Relaxed structures: Fe5Sn

In Fe5Sn, every Sn atom was replaced by In or Pb. Each began in the structure of Fe5Sn, and the atoms and the lattice relaxed within its symmetry.

Fe5Sn (P-3m1), spin-polarized, relaxed in SOGGA11 (VASP):
{"group": "P-3m1", "cell": {"a": 4.227, "c": 5.347}, "sites": [["Fe", "1a", 0, 0, 0], ["Fe", "2d", "1/3", "2/3", 0.1662], ["Fe", "2d", "1/3", "2/3", 0.7089], ["Sn", "1b", 0, 0, 0.5]]}

Fe5Sn (P-3m1), spin-polarized, relaxed in optB88-vdW (VASP):
{"group": "P-3m1", "cell": {"a": 4.131, "c": 5.243}, "sites": [["Fe", "1a", 0, 0, 0], ["Fe", "2d", "1/3", "2/3", 0.1657], ["Fe", "2d", "1/3", "2/3", 0.7109], ["Sn", "1b", 0, 0, 0.5]]}

Fe5Sn (P-3m1), spin-polarized, relaxed in HSE06 (our DFT code):
{"group": "P-3m1", "cell": {"a": 4.247, "c": 5.295}, "sites": [["Fe", "1a", 0, 0, 0], ["Fe", "2d", "1/3", "2/3", 0.1698], ["Fe", "2d", "1/3", "2/3", 0.7052], ["Sn", "1b", 0, 0, 0.5]]}

Fe5In (P-3m1), spin-polarized, relaxed in SOGGA11 (VASP):
{"group": "P-3m1", "cell": {"a": 4.236, "c": 5.371}, "sites": [["Fe", "1a", 0, 0, 0], ["Fe", "2d", "1/3", "2/3", 0.1697], ["Fe", "2d", "1/3", "2/3", 0.7173], ["In", "1b", 0, 0, 0.5]]}

Fe5In (P-3m1), spin-polarized, relaxed in optB88-vdW (VASP):
{"group": "P-3m1", "cell": {"a": 4.136, "c": 5.258}, "sites": [["Fe", "1a", 0, 0, 0], ["Fe", "2d", "1/3", "2/3", 0.1694], ["Fe", "2d", "1/3", "2/3", 0.7183], ["In", "1b", 0, 0, 0.5]]}

Fe5In (P-3m1), spin-polarized, relaxed in HSE06 (our DFT code):
{"group": "P-3m1", "cell": {"a": 4.252, "c": 5.323}, "sites": [["Fe", "1a", 0, 0, 0], ["Fe", "2d", "1/3", "2/3", 0.1704], ["Fe", "2d", "1/3", "2/3", 0.7098], ["In", "1b", 0, 0, 0.5]]}

Fe5Pb (P-3m1), spin-polarized, relaxed in PBEsol (our DFT code):
{"group": "P-3m1", "cell": {"a": 4.105, "c": 5.353}, "sites": [["Fe", "1a", 0, 0, 0], ["Fe", "2d", "1/3", "2/3", 0.1583], ["Fe", "2d", "1/3", "2/3", 0.7235], ["Pb", "1b", 0, 0, 0.5]]}

Fe5Pb (P-3m1), spin-polarized, relaxed in SOGGA11 (VASP):
{"group": "P-3m1", "cell": {"a": 4.25, "c": 5.497}, "sites": [["Fe", "1a", 0, 0, 0], ["Fe", "2d", "1/3", "2/3", 0.1586], ["Fe", "2d", "1/3", "2/3", 0.7209], ["Pb", "1b", 0, 0, 0.5]]}

Fe5Pb (P-3m1), spin-polarized, relaxed in optB88-vdW (VASP):
{"group": "P-3m1", "cell": {"a": 4.15, "c": 5.485}, "sites": [["Fe", "1a", 0, 0, 0], ["Fe", "2d", "1/3", "2/3", 0.1558], ["Fe", "2d", "1/3", "2/3", 0.73], ["Pb", "1b", 0, 0, 0.5]]}

Fe5Pb (P-3m1), spin-polarized, relaxed in HSE06 (our DFT code):
{"group": "P-3m1", "cell": {"a": 4.271, "c": 5.518}, "sites": [["Fe", "1a", 0, 0, 0], ["Fe", "2d", "1/3", "2/3", 0.1594], ["Fe", "2d", "1/3", "2/3", 0.7211], ["Pb", "1b", 0, 0, 0.5]]}
